Relaxed structures: BaMg6Ga4

One point defect at a time was put into BaMg6Ga4: Mg vacancy (11-fold site); Mg-on-Ga antisite (9-fold site); Ga vacancy (8-fold site). The perfect cell has 33 atoms. Its lattice was held, and the atoms relaxed.

BaMg6Ga4 (P-6m2), relaxed in r2SCAN:
{"group": "P-6m2", "cell": {"a": 7.934, "c": 4.479}, "sites": [["Ba", "1a", 0, 0, 0], ["Ga", "1c", "1/3", "2/3", 0], ["Ga", "3k", 0.4191, 0.2096, 0.5], ["Mg", "3j", 0.5328, 0.0656, 0], ["Mg", "3k", 0.2068, 0.4137, 0.5]]}

BaMg6Ga4 (P-6m2), relaxed in PBEsol:
{"group": "P-6m2", "cell": {"a": 7.897, "c": 4.458}, "sites": [["Ba", "1a", 0, 0, 0], ["Ga", "1c", "1/3", "2/3", 0], ["Ga", "3k", 0.4193, 0.2097, 0.5], ["Mg", "3j", 0.5326, 0.0651, 0], ["Mg", "3k", 0.2054, 0.4109, 0.5]]}

A neutral Mg vacancy (11-fold site) in BaMg6Ga4 (P-6m2), 33-atom cell, relaxed in r2SCAN:
32
Lattice="-7.9342 0 -4.4794 3.9671 6.8712 -4.4794 3.9671 -6.8712 -4.4794" pbc="T T T"
Mg 1.535 -3.644 -8.964
Ga -3.892 -2.334 -8.959
Ga 3.947 -2.302 -8.956
Ba 0.002 0.013 -8.961
Mg -2.368 3.21 -8.98
Mg 3.97 0.446 -8.938
Mg 2.37 3.213 -8.941
Ga -1.435 -5.373 -6.723
Ga 1.429 -5.401 -6.724
Mg -3.93 -4.021 -6.733
Mg 3.992 -4.041 -6.704
Ga -0.039 -2.966 -6.732
Mg 2.453 -1.459 -6.699
Mg 5.485 -1.457 -6.705
Mg -5.444 -1.395 -6.74
Mg -2.439 -1.436 -6.734
Ga 2.493 1.431 -6.714
Ga 5.452 1.433 -6.719
Ga -5.385 1.517 -6.706
Ga -2.543 1.463 -6.714
Mg -0.021 2.85 -6.718
Ga -3.998 3.93 -6.716
Ga 3.974 3.997 -6.724
Mg -1.519 5.458 -6.719
Mg 1.488 5.464 -6.721
Mg 1.623 -3.656 -4.459
Ga -3.967 -2.267 -4.482
Ba 0.007 -0.004 -4.479
Mg 3.978 0.422 -4.499
Mg -4.011 0.493 -4.474
Mg 2.37 3.212 -4.497
Ba 3.957 6.863 -4.477

A neutral Mg vacancy (11-fold site) in BaMg6Ga4 (P-6m2), 33-atom cell, relaxed in PBEsol:
32
Lattice="-7.8968 0 -4.4583 3.9484 6.8388 -4.4583 3.9484 -6.8388 -4.4583" pbc="T T T"
Mg 1.531 -3.632 -8.922
Ga -3.822 -2.353 -8.917
Ga 3.925 -2.288 -8.917
Ba -0.002 0.01 -8.916
Ba 7.887 -0.003 -8.917
Mg 3.945 0.446 -8.908
Mg -2.362 3.199 -8.925
Mg 2.358 3.197 -8.899
Ga 1.439 -5.382 -6.688
Ga -1.438 -5.335 -6.718
Mg -3.925 -4.024 -6.688
Mg 3.973 -4.041 -6.683
Ga -0.046 -2.947 -6.72
Mg -5.433 -1.375 -6.714
Mg -2.41 -1.42 -6.692
Mg 2.423 -1.446 -6.661
Mg 5.471 -1.428 -6.687
Ga -2.516 1.445 -6.687
Ga 2.481 1.417 -6.682
Ga 5.414 1.433 -6.687
Ga -5.368 1.514 -6.655
Mg -0.018 2.817 -6.687
Ga -3.996 3.913 -6.657
Ga 3.962 3.981 -6.693
Mg -1.535 5.445 -6.687
Mg 1.5 5.446 -6.688
Ga -3.953 -2.255 -4.458
Ba 0.001 0 -4.458
Mg 3.954 0.408 -4.469
Mg -3.986 0.49 -4.453
Mg 2.359 3.198 -4.476
Mg 1.623 -3.628 -4.448

A neutral Mg-on-Ga antisite (9-fold site) in BaMg6Ga4 (P-6m2), 33-atom cell, relaxed in r2SCAN:
{"group": "R32", "cell": {"a": 13.742, "c": 13.438}, "sites": [["Ba", "9d", 0, 0.6719, 0], ["Ga", "6c", 0, 0, 0.3364], ["Ga", "9e", 0, 0.4598, 0.5], ["Ga", "18f", 0.0007, 0.457, 0.166], ["Mg", "3a", 0, 0, 0], ["Mg", "9d", 0, 0.2058, 0], ["Mg", "9e", 0, 0.8724, 0.5], ["Mg", "18f", 0.0004, 0.1993, 0.6664], ["Mg", "18f", 0.0014, 0.8725, 0.1738]]}

A neutral Mg-on-Ga antisite (9-fold site) in BaMg6Ga4 (P-6m2), 33-atom cell, relaxed in PBEsol:
{"group": "R32", "cell": {"a": 13.678, "c": 13.375}, "sites": [["Ba", "9d", 0, 0.6717, 0], ["Ga", "6c", 0, 0, 0.3364], ["Ga", "9e", 0, 0.4598, 0.5], ["Ga", "18f", 0.0004, 0.4567, 0.166], ["Mg", "3a", 0, 0, 0], ["Mg", "9d", 0, 0.2055, 0], ["Mg", "9e", 0, 0.8709, 0.5], ["Mg", "18f", 0.0004, 0.1991, 0.6664], ["Mg", "18f", 0.0012, 0.8709, 0.1737]]}

A neutral Ga vacancy (8-fold site) in BaMg6Ga4 (P-6m2), 33-atom cell, relaxed in r2SCAN:
32
Lattice="-7.9342 0 -4.4794 3.9671 6.8712 -4.4794 3.9671 -6.8712 -4.4794" pbc="T T T"
Mg -1.595 -3.664 -8.951
Ga 3.966 -2.29 -8.959
Ba -0.019 0.011 -8.959
Mg -3.954 0.454 -8.956
Mg 3.962 0.477 -9.028
Mg -2.37 3.197 -8.962
Mg 1.568 -3.67 -8.89
Ba -3.898 6.817 -8.912
Ga 5.434 1.433 -6.805
Ga -1.512 -5.385 -6.716
Mg 3.973 -4.063 -6.717
Mg -3.985 -4.035 -6.733
Ga -0.059 -2.87 -6.723
Mg 2.452 -1.463 -6.739
Mg -5.472 -1.421 -6.719
Mg -2.465 -1.403 -6.705
Mg 5.462 -1.419 -6.725
Ga -5.456 1.433 -6.717
Ga 2.53 1.452 -6.72
Mg -0.008 2.85 -6.713
Ga -3.96 3.955 -6.719
Ga 3.965 4.009 -6.721
Mg -1.474 5.479 -6.699
Mg 1.538 5.462 -6.721
Ga -2.491 1.449 -6.633
Mg -1.591 -3.658 -4.487
Mg 1.561 -3.673 -4.543
Ga -3.978 -2.268 -4.466
Ga 3.942 -2.293 -4.492
Ba 0.082 -0.033 -4.526
Mg 2.381 3.206 -4.479
Mg -3.973 0.485 -4.416

A neutral Ga vacancy (8-fold site) in BaMg6Ga4 (P-6m2), 33-atom cell, relaxed in PBEsol:
32
Lattice="-7.8968 0 -4.4583 3.9484 6.8388 -4.4583 3.9484 -6.8388 -4.4583" pbc="T T T"
Mg 3.958 0.475 -8.994
Mg -1.599 -3.645 -8.912
Ba -0.02 0.012 -8.917
Mg -3.932 0.449 -8.912
Mg -2.355 3.181 -8.922
Ba -3.873 6.782 -8.861
Mg 1.568 -3.665 -8.839
Ga 5.41 1.42 -6.765
Ga -1.506 -5.361 -6.681
Mg 3.917 -4.086 -6.687
Mg -3.971 -4.03 -6.699
Ga -0.058 -2.854 -6.693
Mg -5.465 -1.404 -6.687
Mg -2.443 -1.385 -6.676
Mg 2.429 -1.436 -6.715
Mg 5.455 -1.419 -6.692
Ga -5.433 1.427 -6.684
Ga 2.523 1.443 -6.692
Mg 0.008 2.824 -6.682
Ga -3.936 3.932 -6.683
Ga 3.945 3.991 -6.691
Mg -1.49 5.453 -6.659
Mg 1.549 5.489 -6.688
Ga -2.473 1.444 -6.61
Mg 1.552 -3.668 -4.53
Mg -1.591 -3.631 -4.462
Ga 3.915 -2.286 -4.474
Ba 0.087 -0.037 -4.514
Mg 2.367 3.192 -4.458
Ga 0.001 4.559 -4.458
Ga -3.959 -2.247 -4.442
Mg -3.945 0.49 -4.387
